Relaxed structures: CaZn

In CaZn, one Zn atom in 14 was replaced by Li, Al or Ni. All runs used one cell of 28 atoms, in which the atoms and the lattice relaxed.

CaZn (R-3m), relaxed in r2SCAN:
{"group": "R-3m", "cell": {"a": 4.374, "c": 20.96}, "sites": [["Ca", "6c", 0, 0, 0.0881], ["Zn", "6c", 0, 0, 0.3329]]}

CaZn (R-3m), relaxed in PBEsol:
{"group": "R-3m", "cell": {"a": 4.346, "c": 20.394}, "sites": [["Ca", "6c", 0, 0, 0.0891], ["Zn", "6c", 0, 0, 0.3329]]}

CaZn (R-3m), relaxed in HSE06:
{"group": "R-3m", "cell": {"a": 4.465, "c": 20.836}, "sites": [["Ca", "6c", 0, 0, 0.0888], ["Zn", "6c", 0, 0, 0.3327]]}

CaZn (R-3m), relaxed in HSE03:
{"group": "R-3m", "cell": {"a": 4.462, "c": 20.844}, "sites": [["Ca", "6c", 0, 0, 0.0891], ["Zn", "6c", 0, 0, 0.3326]]}

Li substituting for Zn in CaZn (R-3m), 1 in 14, relaxed in r2SCAN:
{"group": "R3", "cell": {"a": 11.58, "c": 21.08}, "sites": [["Ca", "3a", 0, 0, 0.0883], ["Ca", "3a", 0, 0, 0.9109], ["Ca", "9b", 0.0483, 0.8103, 0.5767], ["Ca", "9b", 0.049, 0.8116, 0.7551], ["Ca", "9b", 0.134, 0.4188, 0.0898], ["Ca", "9b", 0.1407, 0.4255, 0.9118], ["Li", "3a", 0, 0, 0.3391], ["Zn", "3a", 0, 0, 0.666], ["Zn", "9b", 0.0472, 0.8048, 0.3349], ["Zn", "9b", 0.0488, 0.8114, 0.999], ["Zn", "9b", 0.1435, 0.429, 0.3318], ["Zn", "9b", 0.1452, 0.4283, 0.6662]]}

Li substituting for Zn in CaZn (R-3m), 1 in 14, relaxed in PBEsol:
{"group": "R3", "cell": {"a": 11.529, "c": 20.435}, "sites": [["Ca", "3a", 0, 0, 0.0893], ["Ca", "3a", 0, 0, 0.9104], ["Ca", "9b", 0.0483, 0.2459, 0.5763], ["Ca", "9b", 0.049, 0.2422, 0.7558], ["Ca", "9b", 0.1431, 0.7149, 0.0905], ["Ca", "9b", 0.145, 0.7152, 0.9109], ["Li", "3a", 0, 0, 0.663], ["Zn", "3a", 0, 0, 0.3345], ["Zn", "9b", 0.0476, 0.2376, 0.3349], ["Zn", "9b", 0.0498, 0.2383, 0.9999], ["Zn", "9b", 0.1394, 0.7141, 0.3321], ["Zn", "9b", 0.1444, 0.7151, 0.6671]]}

Li substituting for Zn in CaZn (R-3m), 1 in 14, relaxed in HSE06:
{"group": "R3", "cell": {"a": 11.812, "c": 20.958}, "sites": [["Ca", "3a", 0, 0, 0.0902], ["Ca", "3a", 0, 0, 0.9115], ["Ca", "9b", 0.0482, 0.2395, 0.7555], ["Ca", "9b", 0.0488, 0.2495, 0.5757], ["Ca", "9b", 0.1432, 0.7147, 0.0911], ["Ca", "9b", 0.1456, 0.7166, 0.9108], ["Li", "3a", 0, 0, 0.6587], ["Zn", "3a", 0, 0, 0.3341], ["Zn", "9b", 0.048, 0.2378, 0.3355], ["Zn", "9b", 0.0506, 0.2383, 0.0009], ["Zn", "9b", 0.1385, 0.7135, 0.3308], ["Zn", "9b", 0.1449, 0.7158, 0.6682]]}

Li substituting for Zn in CaZn (R-3m), 1 in 14, relaxed in HSE03:
{"group": "R3", "cell": {"a": 11.807, "c": 20.969}, "sites": [["Ca", "3a", 0, 0, 0.0889], ["Ca", "3a", 0, 0, 0.9096], ["Ca", "9b", 0.048, 0.8097, 0.5754], ["Ca", "9b", 0.0498, 0.8122, 0.7561], ["Ca", "9b", 0.1331, 0.4177, 0.0912], ["Ca", "9b", 0.1421, 0.4272, 0.9109], ["Li", "3a", 0, 0, 0.3407], ["Zn", "3a", 0, 0, 0.6659], ["Zn", "9b", 0.0469, 0.8055, 0.3359], ["Zn", "9b", 0.049, 0.8115, 0.9985], ["Zn", "9b", 0.1435, 0.4289, 0.3312], ["Zn", "9b", 0.1453, 0.4283, 0.6659]]}

Al substituting for Zn in CaZn (R-3m), 1 in 14, relaxed in r2SCAN:
{"group": "R3", "cell": {"a": 11.593, "c": 20.971}, "sites": [["Al", "3a", 0, 0, 0.3292], ["Ca", "3a", 0, 0, 0.0902], ["Ca", "3a", 0, 0, 0.9131], ["Ca", "9b", 0.0457, 0.8098, 0.7546], ["Ca", "9b", 0.0481, 0.8091, 0.5786], ["Ca", "9b", 0.1379, 0.4211, 0.9105], ["Ca", "9b", 0.1418, 0.4274, 0.0885], ["Zn", "3a", 0, 0, 0.6662], ["Zn", "9b", 0.0473, 0.8091, 0.0007], ["Zn", "9b", 0.0482, 0.8094, 0.333], ["Zn", "9b", 0.1426, 0.4289, 0.3325], ["Zn", "9b", 0.1435, 0.4292, 0.6687]]}

Al substituting for Zn in CaZn (R-3m), 1 in 14, relaxed in PBEsol:
{"group": "R3", "cell": {"a": 11.516, "c": 20.415}, "sites": [["Al", "3a", 0, 0, 0.6718], ["Ca", "3a", 0, 0, 0.0874], ["Ca", "3a", 0, 0, 0.9077], ["Ca", "9b", 0.0472, 0.2386, 0.577], ["Ca", "9b", 0.0508, 0.2468, 0.7574], ["Ca", "9b", 0.142, 0.7152, 0.0894], ["Ca", "9b", 0.144, 0.712, 0.9111], ["Zn", "3a", 0, 0, 0.3349], ["Zn", "9b", 0.047, 0.2378, 0.3346], ["Zn", "9b", 0.0477, 0.2374, 0.9973], ["Zn", "9b", 0.1424, 0.7149, 0.3338], ["Zn", "9b", 0.1425, 0.714, 0.6653]]}

Al substituting for Zn in CaZn (R-3m), 1 in 14, relaxed in HSE06:
{"group": "R3", "cell": {"a": 11.817, "c": 20.833}, "sites": [["Al", "3a", 0, 0, 0.3272], ["Ca", "3a", 0, 0, 0.0919], ["Ca", "3a", 0, 0, 0.9127], ["Ca", "9b", 0.0452, 0.8099, 0.7555], ["Ca", "9b", 0.0485, 0.8092, 0.5777], ["Ca", "9b", 0.1377, 0.4209, 0.9095], ["Ca", "9b", 0.1436, 0.4299, 0.0891], ["Zn", "3a", 0, 0, 0.6662], ["Zn", "9b", 0.0472, 0.8089, 0.001], ["Zn", "9b", 0.048, 0.8098, 0.3327], ["Zn", "9b", 0.1427, 0.429, 0.3322], ["Zn", "9b", 0.1434, 0.4294, 0.6697]]}

Al substituting for Zn in CaZn (R-3m), 1 in 14, relaxed in HSE03:
{"group": "R3", "cell": {"a": 11.816, "c": 20.827}, "sites": [["Al", "3a", 0, 0, 0.3272], ["Ca", "3a", 0, 0, 0.0921], ["Ca", "3a", 0, 0, 0.9125], ["Ca", "9b", 0.0451, 0.8098, 0.7557], ["Ca", "9b", 0.0485, 0.8091, 0.5775], ["Ca", "9b", 0.1378, 0.4209, 0.9093], ["Ca", "9b", 0.1437, 0.4299, 0.0893], ["Zn", "3a", 0, 0, 0.6662], ["Zn", "9b", 0.0472, 0.8089, 0.001], ["Zn", "9b", 0.0481, 0.8099, 0.3327], ["Zn", "9b", 0.1426, 0.4289, 0.3322], ["Zn", "9b", 0.1433, 0.4293, 0.6697]]}

Ni substituting for Zn in CaZn (R-3m), 1 in 14, relaxed in r2SCAN:
{"group": "R3", "cell": {"a": 11.457, "c": 21.233}, "sites": [["Ca", "3a", 0, 0, 0.089], ["Ca", "3a", 0, 0, 0.9133], ["Ca", "9b", 0.0446, 0.229, 0.7543], ["Ca", "9b", 0.0461, 0.2303, 0.5791], ["Ca", "9b", 0.1411, 0.7153, 0.9113], ["Ca", "9b", 0.1428, 0.7142, 0.0877], ["Ni", "3a", 0, 0, 0.6671], ["Zn", "3a", 0, 0, 0.3314], ["Zn", "9b", 0.0477, 0.2386, 0.0001], ["Zn", "9b", 0.0485, 0.2387, 0.3329], ["Zn", "9b", 0.1433, 0.7153, 0.6678], ["Zn", "9b", 0.1476, 0.7122, 0.333]]}

Ni substituting for Zn in CaZn (R-3m), 1 in 14, relaxed in PBEsol:
{"group": "R3", "cell": {"a": 11.412, "c": 20.562}, "sites": [["Ca", "3a", 0, 0, 0.0868], ["Ca", "3a", 0, 0, 0.9097], ["Ca", "9b", 0.0472, 0.8104, 0.5785], ["Ca", "9b", 0.0491, 0.8069, 0.7564], ["Ca", "9b", 0.1499, 0.4394, 0.9116], ["Ca", "9b", 0.1506, 0.4376, 0.0881], ["Ni", "3a", 0, 0, 0.3329], ["Zn", "3a", 0, 0, 0.6701], ["Zn", "9b", 0.0457, 0.8137, 0.3336], ["Zn", "9b", 0.0482, 0.8096, 0.9982], ["Zn", "9b", 0.1416, 0.428, 0.6661], ["Zn", "9b", 0.1432, 0.4278, 0.3344]]}

Ni substituting for Zn in CaZn (R-3m), 1 in 14, relaxed in HSE06:
{"group": "R3", "cell": {"a": 11.679, "c": 21.1}, "sites": [["Ca", "3a", 0, 0, 0.0903], ["Ca", "3a", 0, 0, 0.9131], ["Ca", "9b", 0.0438, 0.2276, 0.7552], ["Ca", "9b", 0.046, 0.2294, 0.5783], ["Ca", "9b", 0.1402, 0.7156, 0.9101], ["Ca", "9b", 0.1434, 0.7139, 0.0885], ["Ni", "3a", 0, 0, 0.6674], ["Zn", "3a", 0, 0, 0.33], ["Zn", "9b", 0.0478, 0.2389, 0.0003], ["Zn", "9b", 0.0485, 0.2386, 0.3326], ["Zn", "9b", 0.1437, 0.7156, 0.6686], ["Zn", "9b", 0.1477, 0.7117, 0.3329]]}

Ni substituting for Zn in CaZn (R-3m), 1 in 14, relaxed in HSE03:
{"group": "R3", "cell": {"a": 11.671, "c": 21.123}, "sites": [["Ca", "3a", 0, 0, 0.0906], ["Ca", "3a", 0, 0, 0.9128], ["Ca", "9b", 0.0437, 0.2273, 0.7554], ["Ca", "9b", 0.0461, 0.2292, 0.578], ["Ca", "9b", 0.1403, 0.7156, 0.9097], ["Ca", "9b", 0.1436, 0.7139, 0.0888], ["Ni", "3a", 0, 0, 0.6674], ["Zn", "3a", 0, 0, 0.3299], ["Zn", "9b", 0.0475, 0.2389, 0.0003], ["Zn", "9b", 0.0486, 0.2387, 0.3326], ["Zn", "9b", 0.1434, 0.7152, 0.6686], ["Zn", "9b", 0.1478, 0.7118, 0.3329]]}
